Crystal record: RuCo3Ni3 (R3m)

The starting structure is that of Ni (Fm-3m), with 3/7 of the Ni replaced by Co and 1/7 of the Ni replaced by Ru in one ordered arrangement.

Method
Structure relaxed by r2SCAN in our DFT code. Relaxed separately: PBEsol (our DFT code) and the machine-learned potential PET-OMat-S.

Computing times, on virtual CPUs of a shared AMD EPYC server
Method | k-points | One run
r2SCAN (our DFT code) | 17×17×17 | 3.2 min on 8 CPUs
r2SCAN (VASP) | 17×17×17 | not given
PBEsol (our DFT code) | 17×17×17 | 2.6 min on 4 CPUs
r2SCAN+rVV10 (our DFT code) | 17×17×17 | 5.8 min on 4 CPUs
mTASK (VASP) | 17×17×17 | not given
PET-OMat-S | n/a | under 1 s on 1 CPU
PBEsol+DMFT (w2dynamics) | 16×16×16 | not given
One run is the wall time to compute the 7-atom cell from scratch, at fixed geometry with those k-points, plus any analysis of its bands, orbitals and charges, which differs between methods. DMFT's k-points and times are for primitive cells, which can have fewer atoms, and one run covers its bands and all the iterations of its loop.

r2SCAN tends to overstate a metal's moments. The density of states is a broadened average over interpolated bands, and can be 20% or more from the value at the Fermi level itself. Bulk RuCo3Ni3 was computed with parallel spins. At its relaxed geometry under PBEsol, one antiparallel start ends within 15 meV per magnetic atom, so the true order is left open. That test may not hold for r2SCAN, which finds much larger moments. The k-mesh alone can make changes of about 3% in the density of states, so its trend here is hardly resolved. A review of the runs doubts the density of states from r2SCAN (our DFT code), r2SCAN+rVV10 (our DFT code) and mTASK (VASP), as the average over energy may be far from the value at the Fermi level itself, and can even change the other way.

Structure
Trigonal, R3m (No. 160, hexagonal axes), with a = 2.527 Å, c = 42.823 Å
Co 3a (0, 0, 0.0029), 3a (0, 0, 0.5684), 3a (0, 0, 0.8554)
Ni 3a (0, 0, 0.1422), 3a (0, 0, 0.4291), 3a (0, 0, 0.7160)
Ru 3a (0, 0, 0.2860)

Properties
Property | Method and value
Formation energy (eV/atom) | r2SCAN gives 0.101, PBEsol gives 0.096, PET-OMat-S gives 0.090
Spin moment per atom (μB) | r2SCAN gives 1.21, PBEsol gives 0.88
Volume per atom (Å³) | r2SCAN gives 11.28, PBEsol gives 10.93, PET-OMat-S gives 11.40
Bulk modulus (GPa) | PET-OMat-S gives 188
Density of states at E_F (states/eV per atom) | r2SCAN gives 1.12, PBEsol gives 1.34

It has no band gap in r2SCAN, and the states at the Fermi level are mainly Ni d and Co d. Dynamical mean-field theory (PBEsol+DMFT in w2dynamics; U = 7.3 eV and J = 0.88 eV on Co d; U = 8.5 eV and J = 0.93 eV on Ni d; U = 4.7 eV and J = 0.62 eV on Ru d) describes the paramagnet at 600 K. Such results depend on U and J. The paramagnet is a Fermi liquid. It has a mass enhancement of 2.2 and unscreened d moments of up to 1.0 μB.

Stability
At 0 K, PET-OMat-S finds no imaginary vibration at the zone centre. In r2SCAN it is unstable against its elements.